Relaxed structures: ZrTaV2GeSi

In ZrTaV2GeSi, every Zr atom was replaced by Nb, Mo or W. Each began in the structure of ZrTaV2GeSi, and the atoms and the lattice relaxed within its symmetry.

ZrTaV2GeSi (Pm), relaxed in r2SCAN (VASP):
{"group": "Pm", "cell": {"a": 7.154, "b": 3.618, "c": 7.257, "beta": 90.08}, "sites": [["Ge", "1a", 0.6069, 0, 0.0068], ["Ge", "1a", 0.6139, 0, 0.4934], ["Si", "1b", 0.1015, 0.5, 0.2567], ["Si", "1b", 0.1092, 0.5, 0.743], ["Ta", "1a", 0.9995, 0, 0.4975], ["Ta", "1b", 0.7255, 0.5, 0.2525], ["V", "1a", 0.3508, 0, 0.2533], ["V", "1a", 0.3556, 0, 0.7463], ["V", "1b", 0.3506, 0.5, 0.0037], ["V", "1b", 0.3549, 0.5, 0.4967], ["Zr", "1a", 0.9975, 0, 0.0023], ["Zr", "1b", 0.7236, 0.5, 0.7478]]}

ZrTaV2GeSi (Pm), relaxed in PBEsol (Quantum ESPRESSO):
{"group": "Pm", "cell": {"a": 7.104, "b": 3.597, "c": 7.193, "beta": 90.09}, "sites": [["Ge", "1a", 0.6071, 0, 0.0063], ["Ge", "1a", 0.6142, 0, 0.494], ["Si", "1b", 0.1013, 0.5, 0.2561], ["Si", "1b", 0.1088, 0.5, 0.7435], ["Ta", "1a", 0.9998, 0, 0.4978], ["Ta", "1b", 0.7247, 0.5, 0.2522], ["V", "1a", 0.3507, 0, 0.2534], ["V", "1a", 0.3556, 0, 0.7462], ["V", "1b", 0.3511, 0.5, 0.0038], ["V", "1b", 0.3553, 0.5, 0.4966], ["Zr", "1a", 0.9975, 0, 0.0019], ["Zr", "1b", 0.7232, 0.5, 0.7481]]}

TaNbV2GeSi (Pm), relaxed in PBEsol (Quantum ESPRESSO):
{"group": "Pm", "cell": {"a": 7.009, "b": 3.536, "c": 7.087, "beta": 90.0}, "sites": [["Ge", "1a", 0.6151, 0, 0.5003], ["Ge", "1a", 0.6157, 0, 0.9997], ["Nb", "1a", 0.9997, 0, 0.001], ["Nb", "1b", 0.7234, 0.5, 0.7493], ["Si", "1b", 0.1001, 0.5, 0.7504], ["Si", "1b", 0.1007, 0.5, 0.2496], ["Ta", "1a", 0.0001, 0, 0.4991], ["Ta", "1b", 0.7242, 0.5, 0.2507], ["V", "1a", 0.3525, 0, 0.7497], ["V", "1a", 0.3531, 0, 0.2503], ["V", "1b", 0.352, 0.5, 0.4998], ["V", "1b", 0.3529, 0.5, 0.0002]]}

TaMoV2GeSi (Pm), relaxed in PBEsol (Quantum ESPRESSO):
{"group": "Pm", "cell": {"a": 6.845, "b": 3.21, "c": 7.756, "beta": 90.36}, "sites": [["Ge", "1a", 0.6125, 0, 0.4965], ["Ge", "1a", 0.6289, 0, 0.0059], ["Mo", "1a", 0.0103, 0, 0.9933], ["Mo", "1b", 0.714, 0.5, 0.2568], ["Si", "1b", 0.0873, 0.5, 0.2436], ["Si", "1b", 0.1019, 0.5, 0.7542], ["Ta", "1a", 0.9994, 0, 0.504], ["Ta", "1b", 0.7218, 0.5, 0.7459], ["V", "1a", 0.3648, 0, 0.2484], ["V", "1a", 0.3709, 0, 0.752], ["V", "1b", 0.3352, 0.5, 0.4981], ["V", "1b", 0.3425, 0.5, 0.0012]]}

TaWV2GeSi (Pm), relaxed in PBEsol (Quantum ESPRESSO):
{"group": "Pm", "cell": {"a": 6.294, "b": 3.978, "c": 6.799, "beta": 90.01}, "sites": [["Ge", "1a", 0.5069, 0, 0.3829], ["Ge", "1a", 0.9926, 0, 0.3743], ["Si", "1b", 0.2397, 0.5, 0.9025], ["Si", "1b", 0.7608, 0.5, 0.9103], ["Ta", "1a", 0.4998, 0, 0.9972], ["Ta", "1b", 0.2502, 0.5, 0.2814], ["V", "1a", 0.247, 0, 0.6604], ["V", "1a", 0.7531, 0, 0.666], ["V", "1b", 0.5025, 0.5, 0.6338], ["V", "1b", 0.9972, 0.5, 0.626], ["W", "1a", 0.0009, 0, 0.9915], ["W", "1b", 0.7493, 0.5, 0.2844]]}

TaMoV2GeSi (Pm), held on the lattice of ZrTaV2GeSi, relaxed in r2SCAN (VASP):
{"group": "Pm", "cell": {"a": 7.154, "b": 3.619, "c": 7.255, "beta": 90.08}, "sites": [["Ge", "1a", 0.611, 0, 0.5031], ["Ge", "1a", 0.6272, 0, 0.9942], ["Mo", "1a", 0.0091, 0, 0.0115], ["Mo", "1b", 0.7205, 0.5, 0.7392], ["Si", "1b", 0.0895, 0.5, 0.7561], ["Si", "1b", 0.1025, 0.5, 0.2463], ["Ta", "1a", 0.9988, 0, 0.495], ["Ta", "1b", 0.7248, 0.5, 0.2541], ["V", "1a", 0.3488, 0, 0.753], ["V", "1a", 0.3556, 0, 0.2469], ["V", "1b", 0.3465, 0.5, 0.5025], ["V", "1b", 0.3551, 0.5, 0.9981]]}

TaMoV2GeSi (Pm), held on the lattice of ZrTaV2GeSi, relaxed in PBEsol (Quantum ESPRESSO):
{"group": "Pm", "cell": {"a": 7.104, "b": 3.597, "c": 7.193, "beta": 90.09}, "sites": [["Ge", "1a", 0.6108, 0, 0.5031], ["Ge", "1a", 0.6278, 0, 0.9937], ["Mo", "1a", 0.0094, 0, 0.0112], ["Mo", "1b", 0.719, 0.5, 0.7394], ["Si", "1b", 0.0889, 0.5, 0.7568], ["Si", "1b", 0.1029, 0.5, 0.2461], ["Ta", "1a", 0.9996, 0, 0.4952], ["Ta", "1b", 0.7237, 0.5, 0.254], ["V", "1a", 0.3485, 0, 0.7535], ["V", "1a", 0.3558, 0, 0.246], ["V", "1b", 0.3469, 0.5, 0.5034], ["V", "1b", 0.3561, 0.5, 0.9976]]}
